WTeO6 (P4/mmm)

WTeO6 was derived from WMoO6 (P4/mmm; itself made from WO3 by substitution) by replacing Mo by Te.

We optimised the atoms and lattice with plane-wave PBEsol in VASP, keeping the symmetry. For comparison we relaxed it with the machine-learned potential MACE-MPA-0.

Computing times, on virtual CPUs of a shared server
Method | k-points | One run
PBEsol (VASP) | 10×10×5 | 3.2 min on 1 CPU
r2SCAN (VASP) | 10×10×5 | 5.3 min on 2 CPUs
MACE-MPA-0 | n/a | under 1 s on 1 CPU
One run is the wall time to compute the 8-atom cell from scratch, at fixed geometry with those k-points, plus any analysis of its bands, orbitals and charges, which differs between methods.

A machine-learned potential finds that this structure, once disturbed, distorts and gains at least 53 meV per atom. The density of states is a broadened average over interpolated bands, and can be 20% or more from the value at the Fermi level itself. The orbitals' densities at the program's own Fermi level add up to more than the PBEsol density of states. Two such values in three are over 10% too low, and some by half.

Formation energy (eV/atom): PBEsol gives −1.492
Volume per atom (Å³): PBEsol gives 13.68, MACE-MPA-0 gives 14.21
Bulk modulus (GPa): MACE-MPA-0 gives 167
Density of states at E_F (states/eV per atom): PBEsol gives 0.09

It has no band gap in PBEsol, and the states at the Fermi level are mainly O p.

At 0 K, MACE-MPA-0 finds it unstable, with imaginary vibration in a supercell of 32 atoms (down to 161i cm⁻¹).

data_WTeO6
_symmetry_space_group_name_H-M 'P4/mmm'
_symmetry_Int_Tables_number 123
_cell_length_a 3.799
_cell_length_b 3.799
_cell_length_c 7.585
_cell_angle_alpha 90
_cell_angle_beta 90
_cell_angle_gamma 90
loop_
_atom_site_label
_atom_site_fract_x
_atom_site_fract_y
_atom_site_fract_z
O1 0 0 0.2505
O2 0 0.5 0
O3 0 0.5 0.5
Te1 0 0 0
W1 0 0 0.5